Relaxed structures: Al2NAs

A uniaxial stress strained Al2NAs along [100]. Positive strain is tensile. Indices refer to the conventional cell of the ordered crystal (Pmn21). The atoms and the rest of the lattice relaxed, so that the only stress is the imposed one.

Al2NAs (Pmn21), -1% uniaxial strain along [100], relaxed in LDA (VASP):
{"group": "Pmn2_1", "cell": {"a": 3.41, "b": 7.378, "c": 4.743}, "sites": [["Al", "2a", 0, 0.3267, 0.1724], ["Al", "2a", 0, 0.918, 0.3018], ["As", "2a", 0, 0.6423, 0.0197], ["N", "2a", 0, 0.0919, 0.0061]]}

Al2NAs (Pmn21), +1% uniaxial strain along [100], relaxed in LDA (VASP):
{"group": "Pmn2_1", "cell": {"a": 3.479, "b": 7.364, "c": 4.7}, "sites": [["Al", "2a", 0, 0.3264, 0.1743], ["Al", "2a", 0, 0.9175, 0.3036], ["As", "2a", 0, 0.6419, 0.0171], ["N", "2a", 0, 0.0918, 0.0051]]}

Al2NAs (Pmn21), +2% uniaxial strain along [100], relaxed in LDA (VASP):
{"group": "Pmn2_1", "cell": {"a": 3.514, "b": 7.36, "c": 4.676}, "sites": [["Al", "2a", 0, 0.3262, 0.1752], ["Al", "2a", 0, 0.9172, 0.3044], ["As", "2a", 0, 0.6417, 0.0158], ["N", "2a", 0, 0.0918, 0.0046]]}

Al2NAs (Pmn21), +2% uniaxial strain along [100], other dimensions held, relaxed in LDA (VASP):
{"group": "Pmn2_1", "cell": {"a": 3.514, "b": 7.371, "c": 4.722}, "sites": [["Al", "2a", 0, 0.3261, 0.1767], ["Al", "2a", 0, 0.9171, 0.3031], ["As", "2a", 0, 0.6416, 0.0151], ["N", "2a", 0, 0.0921, 0.0051]]}
